Relaxed structures: InGaO3

In InGaO3, every In atom was replaced by Al or Sc. Each began in the structure of InGaO3, and the atoms and the lattice relaxed within its symmetry.

InGaO3 (Cm), relaxed in PBE (our DFT code):
{"group": "Cm", "cell": {"a": 12.546, "b": 3.222, "c": 6.429, "beta": 105.77}, "sites": [["Ga", "2a", 0.0984, 0, 0.8045], ["Ga", "2a", 0.3482, 0, 0.6851], ["In", "2a", 0.1523, 0.5, 0.3306], ["In", "2a", 0.3775, 0.5, 0.1807], ["O", "2a", 0.0151, 0.5, 0.7592], ["O", "2a", 0.1726, 0, 0.5795], ["O", "2a", 0.1844, 0, 0.1013], ["O", "2a", 0.331, 0.5, 0.4658], ["O", "2a", 0.337, 0.5, 0.8532], ["O", "2a", 0.4833, 0, 0.2401]]}

InGaO3 (Cm), relaxed in r2SCAN (our DFT code):
{"group": "Cm", "cell": {"a": 12.214, "b": 3.169, "c": 6.423, "beta": 106.22}, "sites": [["Ga", "2a", 0.1506, 0.5, 0.3152], ["Ga", "2a", 0.3981, 0.5, 0.1921], ["In", "2a", 0.1305, 0, 0.8251], ["In", "2a", 0.3491, 0, 0.6646], ["O", "2a", 0.0198, 0.5, 0.768], ["O", "2a", 0.1646, 0, 0.1499], ["O", "2a", 0.1672, 0, 0.5315], ["O", "2a", 0.3089, 0.5, 0.8964], ["O", "2a", 0.329, 0.5, 0.4218], ["O", "2a", 0.4822, 0, 0.2354]]}

InGaO3 (Cm), relaxed in PBEsol (SIESTA):
{"group": "Cm", "cell": {"a": 12.113, "b": 3.202, "c": 6.498, "beta": 105.94}, "sites": [["Ga", "2a", 0.1506, 0.5, 0.3132], ["Ga", "2a", 0.394, 0.5, 0.1843], ["In", "2a", 0.1326, 0, 0.8276], ["In", "2a", 0.349, 0, 0.6593], ["O", "2a", 0.0208, 0.5, 0.7911], ["O", "2a", 0.1634, 0, 0.5265], ["O", "2a", 0.1758, 0, 0.1546], ["O", "2a", 0.3027, 0.5, 0.8892], ["O", "2a", 0.3309, 0.5, 0.425], ["O", "2a", 0.4801, 0, 0.2293]]}

AlGaO3 (Cm), relaxed in PBE (our DFT code):
{"group": "Cm", "cell": {"a": 12.185, "b": 3.01, "c": 5.789, "beta": 103.89}, "sites": [["Al", "2a", 0.1576, 0.5, 0.3154], ["Al", "2a", 0.4124, 0.5, 0.208], ["Ga", "2a", 0.0935, 0, 0.7991], ["Ga", "2a", 0.3416, 0, 0.6844], ["O", "2a", 0.0043, 0.5, 0.7396], ["O", "2a", 0.1608, 0, 0.1191], ["O", "2a", 0.1722, 0, 0.5554], ["O", "2a", 0.3247, 0.5, 0.4228], ["O", "2a", 0.338, 0.5, 0.9009], ["O", "2a", 0.4949, 0, 0.2552]]}

ScGaO3 (Cm), relaxed in PBEsol (SIESTA):
{"group": "Cm", "cell": {"a": 11.697, "b": 3.092, "c": 6.441, "beta": 106.65}, "sites": [["Ga", "2a", 0.1492, 0.5, 0.3205], ["Ga", "2a", 0.3791, 0.5, 0.1839], ["O", "2a", 0.0259, 0.5, 0.7881], ["O", "2a", 0.1596, 0, 0.5244], ["O", "2a", 0.1906, 0, 0.1511], ["O", "2a", 0.2942, 0.5, 0.8731], ["O", "2a", 0.3425, 0.5, 0.4565], ["O", "2a", 0.4738, 0, 0.2051], ["Sc", "2a", 0.1335, 0, 0.8262], ["Sc", "2a", 0.3517, 0, 0.6712]]}

ScGaO3 (Cm), held on the lattice of InGaO3, relaxed in PBE (our DFT code):
{"group": "Cm", "cell": {"a": 12.546, "b": 3.222, "c": 6.429, "beta": 105.77}, "sites": [["Ga", "2a", 0.0981, 0, 0.8029], ["Ga", "2a", 0.3456, 0, 0.6833], ["O", "2a", 0.0143, 0.5, 0.7555], ["O", "2a", 0.1702, 0, 0.5696], ["O", "2a", 0.1746, 0, 0.1085], ["O", "2a", 0.3285, 0.5, 0.4554], ["O", "2a", 0.3402, 0.5, 0.866], ["O", "2a", 0.4843, 0, 0.2436], ["Sc", "2a", 0.1544, 0.5, 0.3258], ["Sc", "2a", 0.3899, 0.5, 0.1894]]}

ScGaO3 (Cm), held on the lattice of InGaO3, relaxed in r2SCAN (our DFT code):
{"group": "Cm", "cell": {"a": 12.213, "b": 3.17, "c": 6.423, "beta": 106.21}, "sites": [["Ga", "2a", 0.1515, 0.5, 0.3186], ["Ga", "2a", 0.3955, 0.5, 0.1912], ["O", "2a", 0.0215, 0.5, 0.7661], ["O", "2a", 0.1648, 0, 0.1426], ["O", "2a", 0.1692, 0, 0.5358], ["O", "2a", 0.3105, 0.5, 0.889], ["O", "2a", 0.3335, 0.5, 0.4358], ["O", "2a", 0.4807, 0, 0.2328], ["Sc", "2a", 0.124, 0, 0.8206], ["Sc", "2a", 0.3488, 0, 0.6675]]}
